YInSc2B2N6 (Cm)

This crystal was built from YScAlN3 (C2/m; itself made from ScN by substitution) by replacing 50% of the Y by In in an ordered pattern, then replacing Al by B.

Method
r2SCAN: meta-GGA DFT, gave the structure
HSE06: hybrid DFT, relaxed for itself
PBEsol: plane-wave DFT, relaxed for itself

Computing times, on virtual CPUs of a shared Intel Xeon server
Method | k-points | One run
r2SCAN | 8×8×3 | 1.9 min on 2 CPUs
PBEsol | 8×8×3 | 86 s on 2 CPUs
RS-DDH | 5×5×2 | 4.4 min on 1 CPU
HSE06 | 5×5×2 | 3.9 min on 1 CPU
One run is the wall time to compute the 12-atom cell from scratch, at fixed geometry with those k-points, plus any analysis of its bands, orbitals and charges, which differs between methods. One run of RS-DDH leaves out the run for its permittivity. Semilocal runs correct the energies, forces and stresses of HSE06 for a coarse k-mesh, and a single run's time leaves them out.

An atom moved by 1.6 Å as the cell relaxed, so its bonds may not be those that it was built with. The cell's proportions changed by 31% as it relaxed. A machine-learned potential finds that this structure, once disturbed, distorts and gains at least 184 meV per atom. The HSE06 k-mesh is coarse, which can put its gap about 0.05 eV off.

Structure
The crystal is monoclinic (Cm). Its primitive cell in extended XYZ format, in Å:
12
Lattice="-1.657 -1.521 -5.1677 -1.657 1.521 -5.1677 8.3969 0 -0.8404" pbc="T T T"
N 0.153 0 -9.051
N 7.844 0 -2.311
N -2.54 0 -8.816
N 4.665 0 -4.798
N 4.168 0 -1.768
N 0.244 0 -5.465
B -1.22 0 -9.674
B -0.858 0 -2.797
Sc 6.331 0 -6.009
Sc 2.61 0 -5.394
In 3.017 0 -8.469
Y 1.886 0 -2.083

Y has 6 N at 2.30 to 2.52 Å; Sc has 6 N at 2.06 to 2.45 Å; In has 4 N at 2.13 to 2.22 Å.

Stability
At 0 K, r2SCAN finds it unstable, with imaginary vibration at the zone centre (down to 298i cm⁻¹).

Properties
Property | r2SCAN | HSE06 | PBEsol
Band gap (eV) | 0.89 | 1.50 | 0.46
Formation energy (eV/atom) | −1.036 | −0.923 | −0.963
Volume per atom (Å³) | 11.35 | 11.26 | 11.16
Highest TO phonon at Γ (cm⁻¹) | 1400 | n/a | 1360

In r2SCAN the gap is indirect; the valence edge is mainly N p; the conduction edge is mainly Y d and Sc d.